Crystal record: Hg2SSe (Pmn21)

Hg2SSe was built from Cd2SSe (Pmc21; itself made from CdS by substitution) by replacing Cd by Hg, then rearranging the S and Se atoms into a pattern of space group Pmn21.

PBEsol: plane-wave DFT (VASP), gave the structure
MACE-MPA-0: machine-learned potential, relaxed for itself

Computing times, on virtual CPUs of a shared server
Method | k-points | One run
PBEsol (VASP) | 6×3×4 | 82 s on 1 CPU
MACE-MPA-0 | n/a | under 1 s on 1 CPU
One run is the wall time to compute the 8-atom cell from scratch, at fixed geometry with those k-points, plus any analysis of its bands, orbitals and charges, which differs between methods.

The formation energy's elemental references include the S8 molecule.

The crystal is orthorhombic (Pmn21). Its primitive cell in fractional coordinates:
a, b, c = 4.246, 7.382, 6.948 Å; α, β, γ = 90°, 90°, 90°
S 0.5 0.1703 0.8814
S 0 0.325 0.3814
Se 0.5 0.837 0.3741
Se 0 0.6582 0.8741
Hg 0.5 0.173 0.5132
Hg 0 0.3222 0.0132
Hg 0 0.6537 0.4904
Hg 0.5 0.8415 0.9904

Method | Formation energy (eV/atom) | Volume per atom (Å³) | Bulk modulus (GPa)
PBEsol | −0.178 | 27.22 | 55
MACE-MPA-0 | −0.170 | 29.03 | 43

It has no band gap in PBEsol.

A sample of this composition has been made, with a cell that fits F-43m (Voronin et al., 2001).

At 0 K, PBEsol finds no imaginary vibration at the zone centre.